Relaxed structures: Ga4As3P

One point defect at a time was put into Ga4As3P: As-on-Ga antisite; P vacancy; As vacancy. The perfect cell has 32 atoms. Its lattice was held, and the atoms relaxed.

A neutral As-on-Ga antisite in Ga4As3P (P-43m), 32-atom cell, relaxed in PBEsol (VASP):
{"group": "R3m", "cell": {"a": 15.847, "c": 9.704}, "sites": [["As", "3a", 0, 0, 0.0085], ["As", "9b", 0.0866, 0.1732, 0.9102], ["As", "9b", 0.1682, 0.0841, 0.585], ["As", "18c", 0.0001, 0.2497, 0.2496], ["Ga", "9b", 0.0006, 0.5003, 0.0047], ["Ga", "9b", 0.0851, 0.1702, 0.6605], ["Ga", "9b", 0.1651, 0.0826, 0.3354], ["Ga", "18c", 0.0842, 0.4138, 0.6648], ["P", "3a", 0, 0, 0.2724], ["P", "9b", 0.1668, 0.3335, 0.5818]]}

A neutral P vacancy in Ga4As3P (P-43m), 32-atom cell, spin-polarized, relaxed in PBEsol (VASP):
{"group": "I-43m", "cell": {"a": 11.206}, "sites": [["As", "24g", 0.0007, 0.2472, 0.2472], ["Ga", "8c", 0.1121, 0.1121, 0.1121], ["Ga", "24g", 0.1236, 0.1236, 0.6238], ["P", "6b", 0, 0, 0.5]]}

A neutral As vacancy in Ga4As3P (P-43m), 32-atom cell, spin-polarized, relaxed in PBEsol (VASP):
{"group": "I-42m", "cell": {"a": 11.206, "c": 11.206}, "sites": [["As", "2a", 0, 0, 0], ["As", "4c", 0, 0.5, 0], ["As", "16j", 0.0009, 0.2451, 0.7433], ["Ga", "8i", 0.1166, 0.1166, 0.6018], ["Ga", "8i", 0.1276, 0.1276, 0.1255], ["Ga", "16j", 0.1272, 0.3701, 0.8749], ["P", "8i", 0.2499, 0.2499, 0.9987]]}
